Mg4S2SeTe (Pm)

This crystal was derived from Zn4S2SeTe (Pm; itself made from ZnSe by substitution) by replacing Zn by Mg.

We optimised the atoms and lattice with plane-wave PBE in VASP, keeping the symmetry. We then ran the hybrid HSE06@PBE (GPAW) on the result. For comparison we relaxed it with the machine-learned potential PET-MAD-S 1.6.

Computing times, on virtual CPUs of a shared server
Method | k-points | One run
PBE (VASP) | 4×6×4 | not given
SCAN (GPAW) | 4×6×4 | 5.6 min on 6 CPUs
HSE06@PBE (GPAW) | 2×4×2 | 1.9 min on 2 CPUs
PET-MAD-S 1.6 | n/a | under 1 s on 1 CPU
One run is the wall time to compute the 8-atom cell from scratch, at fixed geometry with those k-points, plus any analysis of its bands, orbitals and charges, which differs between methods.

Spin-orbit coupling is left out of the properties listed below, though the crystal holds Te. The formation energy's elemental references include the S8 molecule.

Property | PBE | HSE06@PBE | PET-MAD-S 1.6
Band gap (eV) | 1.94 | 2.73 | n/a
Formation energy (eV/atom) | −1.221 | n/a | −1.452
Volume per atom (Å³) | 26.50 | n/a | 26.07
Bulk modulus (GPa) | n/a | n/a | 49

In PBE the gap is direct; the valence edge is mainly Te p; the conduction edge is mainly Mg s and S s. Local-orbital PBE in the program CP2K has no result, as it failed a test of convergence.

At 0 K, PET-MAD-S 1.6 finds no imaginary vibration in a supercell of 32 atoms.

The crystal is monoclinic (Pm). Its primitive cell in JSON:
{"lattice_angstrom": [[6.8067, 0.0, -0.0086], [0.0, 4.2411, 0.0], [-0.009, 0.0, 7.3426]], "species": ["S", "S", "Mg", "Mg", "Mg", "Mg", "Se", "Te"], "fractional": [[0.6213, 0.0, 0.659], [0.1208, 0.0, 0.3321], [0.9816, 0.0, 0.6391], [0.5406, 0.5, 0.825], [0.0018, 0.5, 0.1921], [0.4865, 0.0, 0.3431], [0.6195, 0.5, 0.1761], [0.1279, 0.5, 0.8335]]}